Relaxed structures: Pt2Cu3

In Pt2Cu3, every Cu atom was replaced by Al, Co or Ni. Each began in the structure of Pt2Cu3, and the atoms and the lattice relaxed within its symmetry.

Pt2Cu3 (R-3m), relaxed in PBEsol:
{"group": "R-3m", "cell": {"a": 2.677, "c": 31.569}, "sites": [["Cu", "3a", 0, 0, 0], ["Cu", "6c", 0, 0, 0.1974], ["Pt", "6c", 0, 0, 0.4011]]}

Pt2Cu3 (R-3m), relaxed in HISS:
{"group": "R-3m", "cell": {"a": 2.68, "c": 32.219}, "sites": [["Cu", "3a", 0, 0, 0], ["Cu", "6c", 0, 0, 0.198], ["Pt", "6c", 0, 0, 0.4009]]}

Pt2Al3 (R-3m), relaxed in PBEsol:
{"group": "R-3m", "cell": {"a": 2.91, "c": 30.788}, "sites": [["Al", "3a", 0, 0, 0], ["Al", "6c", 0, 0, 0.2035], ["Pt", "6c", 0, 0, 0.3986]]}

Pt2Al3 (R-3m), relaxed in r2SCAN:
{"group": "R-3m", "cell": {"a": 2.916, "c": 30.799}, "sites": [["Al", "3a", 0, 0, 0], ["Al", "6c", 0, 0, 0.2034], ["Pt", "6c", 0, 0, 0.3987]]}

Pt2Al3 (R-3m), relaxed in HISS:
{"group": "R-3m", "cell": {"a": 2.909, "c": 30.719}, "sites": [["Al", "3a", 0, 0, 0], ["Al", "6c", 0, 0, 0.2038], ["Pt", "6c", 0, 0, 0.3986]]}

Pt2Co3 (R-3m), spin-polarized, relaxed in r2SCAN:
{"group": "R-3m", "cell": {"a": 2.66, "c": 31.643}, "sites": [["Co", "3a", 0, 0, 0], ["Co", "6c", 0, 0, 0.196], ["Pt", "6c", 0, 0, 0.4012]]}

Pt2Co3 (R-3m), spin-polarized, relaxed in HSE06:
{"group": "R-3m", "cell": {"a": 2.717, "c": 32.121}, "sites": [["Co", "3a", 0, 0, 0], ["Co", "6c", 0, 0, 0.1976], ["Pt", "6c", 0, 0, 0.4009]]}

Pt2Co3 (R-3m), spin-polarized, relaxed in HISS:
{"group": "R-3m", "cell": {"a": 2.748, "c": 31.842}, "sites": [["Co", "3a", 0, 0, 0], ["Co", "6c", 0, 0, 0.1983], ["Pt", "6c", 0, 0, 0.4]]}

Pt2Ni3 (R-3m), spin-polarized, relaxed in HISS (doubtful):
{"group": "R-3m", "cell": {"a": 2.687, "c": 32.151}, "sites": [["Ni", "3a", 0, 0, 0], ["Ni", "6c", 0, 0, 0.1999], ["Pt", "6c", 0, 0, 0.4004]]}

Pt2Co3 (R-3m), held on the lattice of Pt2Cu3, spin-polarized, relaxed in PBEsol:
{"group": "R-3m", "cell": {"a": 2.677, "c": 31.569}, "sites": [["Co", "3a", 0, 0, 0], ["Co", "6c", 0, 0, 0.1962], ["Pt", "6c", 0, 0, 0.4011]]}

Pt2Co3 (R-3m), held on the lattice of Pt2Cu3, spin-polarized, relaxed in r2SCAN:
{"group": "R-3m", "cell": {"a": 2.692, "c": 31.684}, "sites": [["Co", "3a", 0, 0, 0], ["Co", "6c", 0, 0, 0.1959], ["Pt", "6c", 0, 0, 0.4012]]}

Pt2Co3 (R-3m), held on the lattice of Pt2Cu3, spin-polarized, relaxed in HISS:
{"group": "R-3m", "cell": {"a": 2.68, "c": 32.215}, "sites": [["Co", "3a", 0, 0, 0], ["Co", "6c", 0, 0, 0.1981], ["Pt", "6c", 0, 0, 0.4001]]}
